Ti2Cl3I3 (Amm2)

The starting structure is that of TiI3 (P6_3/mcm), with half of the I replaced by Cl in one ordered arrangement.

The geometry is from PBE+D3(BJ) (VASP, 450 eV cutoff) under symmetry constraints.

Computing times, on virtual CPUs of a shared server
Method | k-points | One run
PBE+D3(BJ) (VASP) | 6×6×6 | 3.1 min on 8 CPUs
One run is the wall time to compute the 8-atom cell from scratch, at fixed geometry with those k-points, plus any analysis of its bands, orbitals and charges, which differs between methods.

The density of states is a broadened average over interpolated bands, and can be 20% or more from the value at the Fermi level itself. The orbitals' densities at the program's own Fermi level add up to more than the PBE+D3(BJ) density of states. Two such values in three are over 10% too low, and some by half. PBE+D3(BJ) often misses the gap of magnetic compounds like this one. The formation energy's elemental references include the I2 molecule. The spins were started parallel, and another order may lie lower. The k-mesh alone can make changes of about 3% in the density of states, so its trend here is hardly resolved.

The crystal is orthorhombic (Amm2). Its primitive cell in POSCAR format:
Ti2Cl3I3
1.0
5.9174 0 0
0 5.8014 3.4406
0 -5.8014 3.4406
Cl Ti I
3 2 3
Direct
0.5 0.3021 0.0213
0 0.2845 0.2845
0.5 0.0213 0.3021
0.7425 0.0064 0.0064
0.2575 0.0064 0.0064
0 0.6797 0.0332
0.5 0.6665 0.6665
0 0.0332 0.6797

Property | PBE+D3(BJ)
Formation energy (eV/atom) | −1.388
Spin moment per atom (μB) | 0.04
Volume per atom (Å³) | 29.53
Density of states at E_F (states/eV per atom) | 0.57

It has no band gap in PBE+D3(BJ), and the states at the Fermi level are mainly Ti d.